Relaxed structures: CaWO4

Hydrostatic pressure was applied to CaWO4. The atoms and the lattice relaxed at each pressure.

CaWO4 (I41/a), relaxed in r2SCANh (VASP):
{"group": "I4_1/a", "origin": 2, "cell": {"a": 5.25, "c": 11.341}, "sites": [["Ca", "4b", 0, 0.25, 0.625], ["O", "16f", 0.1542, 0.4909, 0.2112], ["W", "4a", 0, 0.25, 0.125]]}

CaWO4 (I41/a), at 3 GPa, relaxed in HSE06 (our DFT code):
{"group": "I4_1/a", "origin": 2, "cell": {"a": 5.208, "c": 11.236}, "sites": [["Ca", "4b", 0, 0.25, 0.625], ["O", "16f", 0.1547, 0.4908, 0.2113], ["W", "4a", 0, 0.25, 0.125]]}

CaWO4 (I41/a), at 3 GPa, relaxed in PBEsol (our DFT code):
{"group": "I4_1/a", "origin": 2, "cell": {"a": 5.172, "c": 11.09}, "sites": [["Ca", "4b", 0, 0.25, 0.625], ["O", "16f", 0.1606, 0.4915, 0.2132], ["W", "4a", 0, 0.25, 0.125]]}

CaWO4 (I41/a), at 3 GPa, relaxed in r2SCAN (our DFT code):
{"group": "I4_1/a", "origin": 2, "cell": {"a": 5.193, "c": 11.185}, "sites": [["Ca", "4b", 0, 0.25, 0.625], ["O", "16f", 0.1578, 0.4914, 0.2121], ["W", "4a", 0, 0.25, 0.125]]}

CaWO4 (I41/a), at 3 GPa, relaxed in r2SCANh (VASP):
{"group": "I4_1/a", "origin": 2, "cell": {"a": 5.201, "c": 11.186}, "sites": [["Ca", "4b", 0, 0.25, 0.625], ["O", "16f", 0.1587, 0.4909, 0.2123], ["W", "4a", 0, 0.25, 0.125]]}

CaWO4 (I41/a), at 6 GPa, relaxed in HSE06 (our DFT code):
{"group": "I4_1/a", "origin": 2, "cell": {"a": 5.162, "c": 11.09}, "sites": [["Ca", "4b", 0, 0.25, 0.625], ["O", "16f", 0.1589, 0.4907, 0.2124], ["W", "4a", 0, 0.25, 0.125]]}

CaWO4 (I41/a), at 6 GPa, relaxed in PBEsol (our DFT code):
{"group": "I4_1/a", "origin": 2, "cell": {"a": 5.13, "c": 10.947}, "sites": [["Ca", "4b", 0, 0.25, 0.625], ["O", "16f", 0.1649, 0.4911, 0.2143], ["W", "4a", 0, 0.25, 0.125]]}

CaWO4 (I41/a), at 6 GPa, relaxed in r2SCANh (VASP):
{"group": "I4_1/a", "origin": 2, "cell": {"a": 5.159, "c": 11.051}, "sites": [["Ca", "4b", 0, 0.25, 0.625], ["O", "16f", 0.1625, 0.4908, 0.2133], ["W", "4a", 0, 0.25, 0.125]]}

CaWO4 (I41/a), at 12 GPa, relaxed in HSE06 (our DFT code):
{"group": "I4_1/a", "origin": 2, "cell": {"a": 5.089, "c": 10.839}, "sites": [["Ca", "4b", 0, 0.25, 0.625], ["O", "16f", 0.1661, 0.4901, 0.2144], ["W", "4a", 0, 0.25, 0.125]]}

CaWO4 (I41/a), at 12 GPa, relaxed in PBEsol (our DFT code):
{"group": "I4_1/a", "origin": 2, "cell": {"a": 5.06, "c": 10.701}, "sites": [["Ca", "4b", 0, 0.25, 0.625], ["O", "16f", 0.1723, 0.4902, 0.2164], ["W", "4a", 0, 0.25, 0.125]]}

CaWO4 (I41/a), at 12 GPa, relaxed in r2SCAN (our DFT code):
{"group": "I4_1/a", "origin": 2, "cell": {"a": 5.082, "c": 10.814}, "sites": [["Ca", "4b", 0, 0.25, 0.625], ["O", "16f", 0.1685, 0.4906, 0.215], ["W", "4a", 0, 0.25, 0.125]]}

CaWO4 (I41/a), at 12 GPa, relaxed in r2SCANh (VASP):
{"group": "I4_1/a", "origin": 2, "cell": {"a": 5.091, "c": 10.817}, "sites": [["Ca", "4b", 0, 0.25, 0.625], ["O", "16f", 0.1692, 0.4901, 0.2152], ["W", "4a", 0, 0.25, 0.125]]}
